Relaxed structures: SnSi3O8

In SnSi3O8, every Si atom was replaced by Ti or Hf. Each began in the structure of SnSi3O8, and the atoms and the lattice relaxed within its symmetry.

SnTi3O8 (P3m1), unstable to distortion according to a learned potential, relaxed in PBEsol (VASP):
{"group": "P3m1", "cell": {"a": 5.992, "c": 9.785}, "sites": [["O", "1a", 0, 0, 0.7375], ["O", "1c", "2/3", "1/3", 0.2559], ["O", "3d", 0.3329, 0.1664, 0.4965], ["O", "3d", 0.3446, 0.1723, 0.0063], ["Sn", "1a", 0, 0, 0.9345], ["Ti", "1a", 0, 0, 0.554], ["Ti", "1c", "2/3", "1/3", 0.0702], ["Ti", "1c", "2/3", "1/3", 0.4395]]}

SnHf3O8 (P3m1), relaxed in PBEsol (VASP):
{"group": "P3m1", "cell": {"a": 6.306, "c": 10.291}, "sites": [["Hf", "1a", 0, 0, 0.5635], ["Hf", "1c", "2/3", "1/3", 0.0611], ["Hf", "1c", "2/3", "1/3", 0.4369], ["O", "1a", 0, 0, 0.7505], ["O", "1c", "2/3", "1/3", 0.2489], ["O", "3d", 0.3329, 0.1665, 0.4996], ["O", "3d", 0.3335, 0.1667, 0.0007], ["Sn", "1a", 0, 0, 0.9382]]}
